Relaxed structures: MgCd3SSe3

Shear strain was applied to MgCd3SSe3 between [1-100] and [11-20]. The strain is the decrease of the right angle between them, in hundredths of a radian. Indices refer to the conventional cell of the ordered crystal (R3m). Only the atoms relaxed in the strained cells.

MgCd3SSe3 (R3m), +1.8% shear strain between [1-100] and [11-20], relaxed in PBEsol (VASP):
8
Lattice="3.6866 2.1505 0 -3.6485 2.0844 0 1.2035 -2.1065 13.8154" pbc="T T T"
Mg 0 0.01 0.06
Se 1.241 2.122 0.862
Cd 1.242 2.138 3.505
S -1.203 2.099 4.271
Cd -1.204 2.114 6.797
Se -0.001 -0.012 7.735
Cd 0 0.01 10.364
Se 1.242 2.118 11.306

MgCd3SSe3 (R3m), +3.6% shear strain between [1-100] and [11-20], relaxed in PBEsol (VASP):
8
Lattice="3.7057 2.1835 0 -3.6294 2.0514 0 1.1844 -2.0955 13.8154" pbc="T T T"
Mg -0.002 0.02 0.06
Se 1.259 2.126 0.862
Cd 1.261 2.159 3.505
S -1.184 2.079 4.271
Cd -1.184 2.11 6.797
Se 0 -0.025 7.735
Cd 0.001 0.02 10.364
Se 1.262 2.12 11.306

MgCd3SSe3 (R3m), +5.4% shear strain between [1-100] and [11-20], relaxed in PBEsol (VASP):
8
Lattice="3.7247 2.2165 0 -3.6104 2.0184 0 1.1653 -2.0844 13.8154" pbc="T T T"
Mg -0.004 0.032 0.06
Se 1.278 2.131 0.862
Cd 1.279 2.178 3.504
S -1.165 2.06 4.271
Cd -1.164 2.105 6.797
Se 0.002 -0.039 7.735
Cd 0.001 0.031 10.364
Se 1.281 2.122 11.306
